Trigonal HfTiVSe6 from first principles

The starting structure is that of HfSe2 (P-3m1), with 1/3 of the Hf replaced by Ti and 1/3 of the Hf replaced by V in one ordered arrangement.

Method
r2SCAN+D3(BJ): meta-GGA DFT (VASP), gave the structure
rev-vdW-DF2: plane-wave DFT (VASP), relaxed for itself
PBEsol+SOC: plane-wave DFT (VASP), at the r2SCAN+D3(BJ) geometry

Computing times, on virtual CPUs of a shared AMD EPYC server
Method | k-points | One run
r2SCAN+D3(BJ) (VASP) | 11×11×2 | not given
r2SCAN+D3(BJ) (GPAW) | 11×11×2 | 7.2 min on 8 CPUs
rev-vdW-DF2 (VASP) | 11×11×2 | not given
PBEsol+SOC (VASP) | 11×11×2 | not given
r2SCAN+rVV10 (VASP) | 11×11×2 | not given
HSE12s (VASP) | 6×6×1 | not given
PBEsol+DMFT (w2dynamics) | 10×10×2 | not given
One run is the wall time to compute the 9-atom cell from scratch, at fixed geometry with those k-points, plus any analysis of its bands, orbitals and charges, which differs between methods. DMFT's k-points and times are for primitive cells, which can have fewer atoms, and one run covers its bands and all the iterations of its loop.

r2SCAN+D3(BJ) tends to overstate a metal's moments. The density of states is a broadened average over interpolated bands, and can be 20% or more from the value at the Fermi level itself. The spins were started parallel, and another order may lie lower.

Structure
The crystal is trigonal (P3m1). Its primitive cell in POSCAR format:
HfTiVSe6
1.0
3.5849 0 0
-1.7925 3.1046 0
0 0 18.0912
Ti V Se Hf
1 1 6 1
Direct
0 0 0.6714
0 0 0.9967
0.6667 0.3333 0.2423
0.3333 0.6667 0.0772
0.6667 0.3333 0.5883
0.3333 0.6667 0.4216
0.6667 0.3333 0.9162
0.3333 0.6667 0.7543
0 0 0.3319

Properties
Property | r2SCAN+D3(BJ) | rev-vdW-DF2 | PBEsol+SOC
Formation energy (eV/atom) | −1.203 | −1.035 | n/a
Spin moment per atom (μB) | 0.12 | 0.12 | 0.12
Volume per atom (Å³) | 22.37 | 22.00 | n/a
Density of states at E_F (states/eV per atom) | 0.30 | 0.38 | 0.38

It has no band gap in r2SCAN+D3(BJ), and the states at the Fermi level are mainly V d and Se p. The hybrid HSE06+D3(BJ) in the program VASP has no result, as it failed a test of convergence. Dynamical mean-field theory (PBEsol+DMFT in w2dynamics; U = 3.7 eV and J = 0.57 eV on Ti d; U = 4.9 eV and J = 0.64 eV on V d; a static U of 3 eV on Se p) describes the paramagnet at 600 K. Such results depend on U and J, and some true Mott insulators stay metals. The paramagnet is a metal whose quasiparticles are damped, so its mass enhancement is rough. It has a mass enhancement of 1.9 and unscreened d moments of up to 1.1 μB.